Crystal record: Sc2Sb2S3Te3 (Cm)

This crystal was derived from Bi2Sb2S3Te3 (Cm; itself made from Bi2Te3 by substitution) by replacing Bi by Sc.

Structure relaxed by PBE+D3(BJ) in the program VASP. Also run on that structure: LAK (VASP). Relaxed separately: the machine-learned potential PET-OMat-S+D3(BJ).

Computing times, on virtual CPUs of a shared server
Method | k-points | One run
PBE+D3(BJ) (VASP) | 7×4×7 | 4.1 min on 2 CPUs
LAK (VASP) | 7×4×7 | 11 min on 2 CPUs
PET-OMat-S+D3(BJ) | n/a | under 1 s on 1 CPU
One run is the wall time to compute the 10-atom cell from scratch, at fixed geometry with those k-points, plus any analysis of its bands, orbitals and charges, which differs between methods.

Spin-orbit coupling is left out of the properties listed below, though the crystal holds Te. The formation energy's elemental references include the S8 molecule.

The crystal is monoclinic (Cm). Its primitive cell in fractional coordinates:
a, b, c = 3.924, 7.022, 9.989 Å; α, β, γ = 98.85°, 101.33°, 90°
S 0.9929 0.9654 0.9858
S 0.6591 0.8982 0.3182
S 0.8462 0.6026 0.6924
Sb 0.8941 0.2847 0.7883
Sb 0.604 0.2078 0.2079
Te 0.1855 0.4411 0.3709
Te 0.3105 0.0564 0.621
Te 0.5054 0.5071 0.0108
Sc 0.4151 0.7891 0.8303
Sc 0.0872 0.7476 0.1745

Property | Method and value
Band gap (eV) | PBE+D3(BJ) gives 0.53, LAK gives 0.73
Formation energy (eV/atom) | PBE+D3(BJ) gives −0.909, PET-OMat-S+D3(BJ) gives −0.922
Volume per atom (Å³) | PBE+D3(BJ) gives 26.66, PET-OMat-S+D3(BJ) gives 26.64
Bulk modulus (GPa) | PET-OMat-S+D3(BJ) gives 34

In PBE+D3(BJ) the gap is indirect; the valence edge is mainly Te p and S p.

At 0 K, PET-OMat-S+D3(BJ) finds no imaginary vibration in a supercell of 80 atoms.